Orthorhombic ZrAlB4 from first principles

ZrAlB4 was derived from ZrB2 (P6/mmm) by making a 2 + 2 superlattice of Zr and Al (11-20) planes.

The DFT code relaxed the cell in r2SCAN, with the DFT code's soft PAW datasets, plane waves to 500 eV, Gaussian smearing of 0.1 eV. A copy was also relaxed with the hybrid HSE06 and PBEsol.

Computing times, on virtual CPUs of a shared Intel Xeon server
Method | k-points | One run
r2SCAN | 10×6×5 | 98 s on 1 CPU
PBEsol | 10×6×5 | 60 s on 1 CPU
r2SCAN+D3(BJ)-ATM | 10×6×5 | 66 s on 1 CPU
HSE06 | 10×6×5 | 3.1 min on 4 CPUs
HISS | 10×6×5 | 2.8 min on 4 CPUs
One run is the wall time to compute the 12-atom cell from scratch, at fixed geometry with those k-points, plus any analysis of its bands, orbitals and charges, which differs between methods.

The resistivity is only the part that phonons cause in a perfect, ordered crystal, by the Boltzmann equation with harmonic phonons and no thermal expansion. In tests, half of 74 compounds measured 1.1 to 2 times r2SCAN's value, or 1.2 to 2.1 times PBEsol's, in part from their defects. A quarter measured more, carbides often several times as much, and a few about a third less than was computed. The mean over directions is the inverse of the mean conductivity, and is near a polycrystal's value. HSE06 tends to make a metal's bands too wide and its moments too large, so a GGA is often nearer to measurement. The density of states is a broadened average over interpolated bands, and can be 20% or more from the value at the Fermi level itself.

Orthorhombic, Pmma (No. 51), with a = 5.383 Å, b = 3.428 Å, c = 6.125 Å
B 4j (0.083, 1/2, 0.619), 4j (0.084, 1/2, 0.131)
Al 2e (1/4, 0, 0.373)
Zr 2e (3/4, 0, 0.132)

Formation energy (eV/atom): r2SCAN gives −0.480, HSE06 gives −0.504, PBEsol gives −0.505
Volume per atom (Å³): r2SCAN gives 9.42, HSE06 gives 9.33, PBEsol gives 9.29
Resistivity from phonons at 300 K (mean over directions), in μΩ cm: r2SCAN gives 15.88, PBEsol gives 14.49
Bulk modulus (GPa): HSE06 gives 228, PBEsol gives 224
Density of states within 0.4 eV of E_F (states/eV per atom): r2SCAN gives 0.15, HSE06 gives 0.13, PBEsol gives 0.16
Shear modulus (GPa): HSE06 gives 164, PBEsol gives 159

It has no band gap in r2SCAN, and the states at the Fermi level are mainly Zr d and B p. It has none in HSE06 or HISS either.

At 0 K, r2SCAN finds no imaginary vibration in a supercell of 192 atoms.